CaV2In4 (I4/mmm)

This crystal was modelled from CaTi2Ga4 (I4/mmm) by replacing Ga by In, then replacing Ti by V.

Method
The DFT code relaxed the cell in r2SCAN, with the DFT code's soft PAW datasets, plane waves to 500 eV, Gaussian smearing of 0.1 eV. A copy was also relaxed with PBEsol and the machine-learned potential PET-OMat-S.

Computing times, on virtual CPUs of a shared AMD EPYC server
Method | k-points | One run
r2SCAN | 8×8×8 | 1.9 min on 1 CPU
PBEsol | 8×8×8 | 62 s on 1 CPU
r2SCAN+rVV10 | 8×8×8 | 89 s on 1 CPU
PET-OMat-S | n/a | under 1 s on 1 CPU
PBEsol+DMFT (w2dynamics) | 8×8×8 | not given
One run is the wall time to compute the 7-atom cell from scratch, at fixed geometry with those k-points, plus any analysis of its bands, orbitals and charges, which differs between methods. DMFT's k-points and times are for primitive cells, which can have fewer atoms, and one run covers its bands and all the iterations of its loop.

r2SCAN tends to overstate a metal's moments. The density of states is a broadened average over interpolated bands, and can be 20% or more from the value at the Fermi level itself. Bulk CaV2In4 was computed with parallel spins. At its relaxed geometry under PBEsol, the lower of two antiparallel starts ends about 35 meV per magnetic atom lower, so the moment, gap and stability given are not the ground state's. That test may not hold for r2SCAN, which finds much larger moments.

Structure
The crystal is tetragonal (I4/mmm). Its primitive cell in POSCAR format:
CaV2In4
1.0
-3.6402 3.6402 2.8614
3.6402 -3.6402 2.8614
3.6402 3.6402 -2.8614
Ca V In
1 2 4
Direct
0 0 0
0.75 0.25 0.5
0.25 0.75 0.5
0.299 0.299 0.598
0.701 0.701 0.402
0.299 0.701 0
0.701 0.299 0

Properties
Formation energy (eV/atom): r2SCAN gives −0.149, PBEsol gives −0.051, PET-OMat-S gives −0.017
Spin moment per atom (μB): r2SCAN gives 0.66, PBEsol gives 0.12
Volume per atom (Å³): r2SCAN gives 21.67, PBEsol gives 20.02, PET-OMat-S gives 21.16
Density of states at E_F (states/eV per atom): r2SCAN gives 0.67, PBEsol gives 0.73

It has no band gap in r2SCAN, and the states at the Fermi level are mainly V d and In p. Dynamical mean-field theory (PBEsol+DMFT in w2dynamics; U = 4.9 eV and J = 0.64 eV on V d) describes the paramagnet at 600 K. Such results depend on U and J. The paramagnet is a bad metal, in which d electrons of V scatter too strongly to form quasiparticles, so it has no mass enhancement. It has unscreened d moments of up to 2.3 μB.

Stability
At 0 K, r2SCAN finds a vibration that is very soft or unstable.